Computed properties of VMo (Imma)

VMo was modelled from NbMo (Imma) by replacing Nb by V.

How was it computed?
r2SCAN: meta-GGA DFT, gave the structure
HSE06: hybrid DFT, relaxed for itself

Computing times, on virtual CPUs of a shared Intel Xeon server
Method | k-points | One run
r2SCAN | 13×13×13 | 1.9 min on 1 CPU
r2SCAN+SOC | 13×13×13 | 2.7 min on 2 CPUs
HSE06 | 11×11×11 | 53 s on 8 CPUs
One run is the wall time to compute the 4-atom cell from scratch, at fixed geometry with those k-points, plus any analysis of its bands, orbitals and charges, which differs between methods.

The plasma energy is the unscreened one, from the bands' slopes on the Fermi surface, which was sampled on a fine grid of its own, and not on the k-mesh. It is not the plasmon's energy, which is shifted by transitions between bands. Among metals that have been measured, Drude fits to optical data mostly come within 10% of such values for simple and noble metals. They are up to about 40% lower for transition metals and their compounds, and lower still for strongly correlated ones. The mean over directions is a root mean square. The resistivity is only the part that phonons cause in a perfect, ordered crystal, by the Boltzmann equation with harmonic phonons and no thermal expansion. In tests, half of 74 compounds measured 1.1 to 2 times r2SCAN's value, or 1.2 to 2.1 times PBEsol's, in part from their defects. A quarter measured more, carbides often several times as much, and a few about a third less than was computed. The mean over directions is the inverse of the mean conductivity, and is near a polycrystal's value. HSE06 tends to make a metal's bands too wide and its moments too large, so a GGA is often nearer to measurement.

Where are the atoms?
data_VMo
_symmetry_space_group_name_H-M 'Imma'
_symmetry_Int_Tables_number 74
_cell_length_a 3.067
_cell_length_b 4.26
_cell_length_c 8.79
_cell_angle_alpha 90
_cell_angle_beta 90
_cell_angle_gamma 90
loop_
_atom_site_label
_atom_site_fract_x
_atom_site_fract_y
_atom_site_fract_z
V1 0 0.25 0.1227
Mo1 0 0.25 0.6262

What does the calculation predict?
Formation energy (eV/atom): r2SCAN gives −0.134, HSE06 gives −0.146
Volume per atom (Å³): r2SCAN gives 14.36, HSE06 gives 14.15
Resistivity from phonons at 300 K (mean over directions), in μΩ cm: r2SCAN gives 8.15
Drude plasma energy (mean over directions), in eV: r2SCAN gives 6.48

It has no band gap in r2SCAN, and the states at the Fermi level are mainly V d and Mo d. It has none in HSE06 either.

What is known of its stability?
At 0 K, r2SCAN finds no imaginary vibration in a supercell of 256 atoms.